Computed properties of Pt2Pd7 (P-62m)

The starting structure is a calculated one from the Alexandria database (agm003289079).

r2SCAN: meta-GGA DFT (our DFT code), gave the structure
HSE06: hybrid DFT (our DFT code), at the r2SCAN geometry
PBEsol: plane-wave DFT (our DFT code), relaxed for itself
r2SCAN+SOC: meta-GGA DFT (our DFT code), at the r2SCAN geometry

Computing times, on virtual CPUs of a shared AMD EPYC server
Method | k-points | One run
r2SCAN (our DFT code) | 5×5×13 | 92 s on 1 CPU
r2SCAN (VASP) | 5×5×13 | not given
PBEsol (our DFT code) | 5×5×13 | 57 s on 1 CPU
mTASK (VASP) | 5×5×13 | not given
r2SCAN+SOC (our DFT code) | 5×5×13 | 2 min on 2 CPUs
HSE06 (our DFT code) | 5×5×12 | 3.5 min on 8 CPUs
HISS (our DFT code) | 5×5×12 | 2.4 min on 8 CPUs
One run is the wall time to compute the 9-atom cell from scratch, at fixed geometry with those k-points, plus any analysis of its bands, orbitals and charges, which differs between methods.

HSE06 tends to make a metal's bands too wide and its moments too large, so a GGA is often nearer to measurement. The density of states is a broadened average over interpolated bands, and can be 20% or more from the value at the Fermi level itself.

data_Pt2Pd7
_symmetry_space_group_name_H-M 'P-62m'
_symmetry_Int_Tables_number 189
_cell_length_a 7.652
_cell_length_b 7.652
_cell_length_c 2.695
_cell_angle_alpha 90
_cell_angle_beta 90
_cell_angle_gamma 120
loop_
_atom_site_label
_atom_site_fract_x
_atom_site_fract_y
_atom_site_fract_z
Pd1 0 0 0
Pd2 0 0.642 0
Pd3 0 0.3087 0.5
Pt1 0.3333 0.6667 0.5

Property | Method and value
Formation energy (eV/atom) | r2SCAN gives 0.046, PBEsol gives 0.058
Volume per atom (Å³) | r2SCAN gives 15.18, PBEsol gives 14.83
Bulk modulus (GPa) | PBEsol gives 217
Density of states at E_F (states/eV per atom) | r2SCAN gives 1.94, HSE06 gives 1.34, PBEsol gives 2.01, r2SCAN+SOC gives 1.76
Shear modulus (GPa) | PBEsol gives 41
Debye temperature from elasticity (K) | PBEsol gives 235
Highest phonon at Γ (cm⁻¹) | PBEsol gives 210

It has no band gap in r2SCAN, and the states at the Fermi level are mainly Pd d and Pt d. It has none in HSE06 or HISS either.

At 0 K, PBEsol finds it unstable, with imaginary vibration at the zone centre (down to 26i cm⁻¹). In r2SCAN it is unstable against its elements.